Magnetic moments of Rb2NaFeF6 (Fm-3m)

The starting structure is Materials Project mp-558078.

Method
VASP relaxed the atoms and the lattice in PBE+U, with PBE PAW potentials (F, Na_pv, Fe_pv, Rb_sv), a 520 eV cutoff, Gaussian smearing of 0.05 eV, U = 5.3 eV on Fe d and 5×5×5 k-points along the computed cell's own vectors. r2SCAN was run once at that geometry, with no U, from the same starting spins. The spins are collinear and spin–orbit coupling is left out, so no moment has an orbital part. An atom's moment is the part within a sphere round it, so the atoms' moments needn't add up to the cell's. In a test, such moments on V to Ni lay typically 0.2 to 0.4 μB from measured ordered moments. In a test, a search of spin orders like the one below ended with antiparallel spins for three in four known antiferromagnets, and with parallel ones for seven in eight ferromagnets.

Computing times, on virtual CPUs of a shared Intel Xeon server
Method | k-points | Work | Runs | Total CPU time
PBE+U (VASP) | 5×5×5 | 1 cell of 10 atoms, relaxed | 5 | 2.5 h
r2SCAN (VASP) | 5×5×5 | 1 cell of 10 atoms, fixed geometry | 1 | 12 min
A total includes any relaxation, mostly from another method's geometry, and further runs for band edges, spin states, other properties or references, whose cells and meshes can differ.

The PBE+U formation energy is against the pure elements, each relaxed by the same method but with no U on Fe. It includes the fitted corrections of Wang et al. (2021) that the Materials Project uses: −0.462 eV for each F and −2.256 eV for each Fe. In a test on known compounds, such values lay typically 0.05 eV per atom from measured enthalpies, and over 0.18 in one case of ten. It doesn't show whether the crystal is stable against other compounds.

Structure
The crystal is cubic, Fm-3m (No. 225), with a = 8.614 Å. These and the sites are of the conventional cell, and the computed one has 10 atoms.

Element | Site | Position | Spin moment in PBE+U (μB) | Spin moment in r2SCAN (μB)
F | 24e | 0, 0, 0.2286 | 0.08 | 0.10
Na | 4b | 0, 0, 1/2 | 0.00 | 0.00
Fe | 4a | 0, 0, 0 | 4.42 | 4.28
Rb | 8c | 1/4, 1/4, 1/4 | 0.00 | 0.00

Results
Net spin moment of the 10-atom cell: PBE+U gives 5.00 μB, r2SCAN gives 5.00 μB
Formation energy: PBE+U gives −2.969 eV/atom
Volume: PBE+U gives 15.98 Å³ per atom

In PBE+U the state given has parallel spins, and a gap at the computed k-points. Its spins started with sizes of 5 μB on Fe. The crystal was first relaxed from a start with parallel spins, and two other patterns of signs were then tried at that geometry. The first state is the one given. The nearest other had antiparallel spins that cancel, and lay within 1 meV per atom of Fe of it, above or below. So small a difference leaves the true order open. The relaxation kept the symmetry of the atoms and their starting spins. Any distortions of under 0.02 Å were then averaged out.

Experiment
The measured lattice constant a is 8.462 Å at 293 K (Massa et al., 1986; one of 2 reports), while PBE+U gives 8.614 Å.